Relaxed structures: CaZrN2

The Ca and Zr atoms of CaZrN2 were arranged in different patterns on the sites that they share. All patterns used one cell of 16 atoms with 8 of these sites, and the atoms and the lattice relaxed.

CaZrN2 (R-3m), relaxed in r2SCAN:
{"group": "R-3m", "cell": {"a": 3.31, "c": 16.79}, "sites": [["Ca", "3a", 0, 0, 0], ["N", "6c", 0, 0, 0.2383], ["Zr", "3b", 0, 0, 0.5]]}

CaZrN2 (P4/mmm), P2/m order with 67% unlike pairs, relaxed in r2SCAN:
{"group": "P4/mmm", "cell": {"a": 3.347, "c": 4.626}, "sites": [["Ca", "1a", 0, 0, 0], ["N", "1b", 0, 0, 0.5], ["N", "1c", 0.5, 0.5, 0], ["Zr", "1d", 0.5, 0.5, 0.5]]}

CaZrN2 (P4/mmm), P2/m order with 67% unlike pairs, relaxed in PBEsol:
{"group": "P4/mmm", "cell": {"a": 3.315, "c": 4.605}, "sites": [["Ca", "1a", 0, 0, 0], ["N", "1b", 0, 0, 0.5], ["N", "1c", 0.5, 0.5, 0], ["Zr", "1d", 0.5, 0.5, 0.5]]}

CaZrN2 (Imma), unstable to distortion according to a learned potential, relaxed in r2SCAN:
{"group": "Imma", "cell": {"a": 6.616, "b": 9.47, "c": 6.697}, "sites": [["Ca", "4a", 0, 0, 0], ["Ca", "4d", 0.25, 0.25, 0.75], ["N", "4e", 0, 0.25, 0.0328], ["N", "4e", 0, 0.25, 0.4853], ["N", "8g", 0.25, 0.0106, 0.25], ["Zr", "4b", 0, 0, 0.5], ["Zr", "4c", 0.25, 0.25, 0.25]]}

CaZrN2 (Imma), unstable to distortion according to a learned potential, relaxed in PBEsol:
{"group": "Imma", "cell": {"a": 6.57, "b": 9.386, "c": 6.651}, "sites": [["Ca", "4a", 0, 0, 0], ["Ca", "4d", 0.25, 0.25, 0.75], ["N", "4e", 0, 0.25, 0.0316], ["N", "4e", 0, 0.25, 0.4855], ["N", "8g", 0.25, 0.0104, 0.25], ["Zr", "4b", 0, 0, 0.5], ["Zr", "4c", 0.25, 0.25, 0.25]]}

CaZrN2 (R-3m), P2/m order with 50% unlike pairs, relaxed in r2SCAN:
{"group": "R-3m", "cell": {"a": 3.31, "c": 16.79}, "sites": [["Ca", "3a", 0, 0, 0], ["N", "6c", 0, 0, 0.2383], ["Zr", "3b", 0, 0, 0.5]]}

CaZrN2 (R-3m), P2/m order with 50% unlike pairs, relaxed in PBEsol:
{"group": "R-3m", "cell": {"a": 3.286, "c": 16.668}, "sites": [["Ca", "3a", 0, 0, 0], ["N", "6c", 0, 0, 0.2385], ["Zr", "3b", 0, 0, 0.5]]}
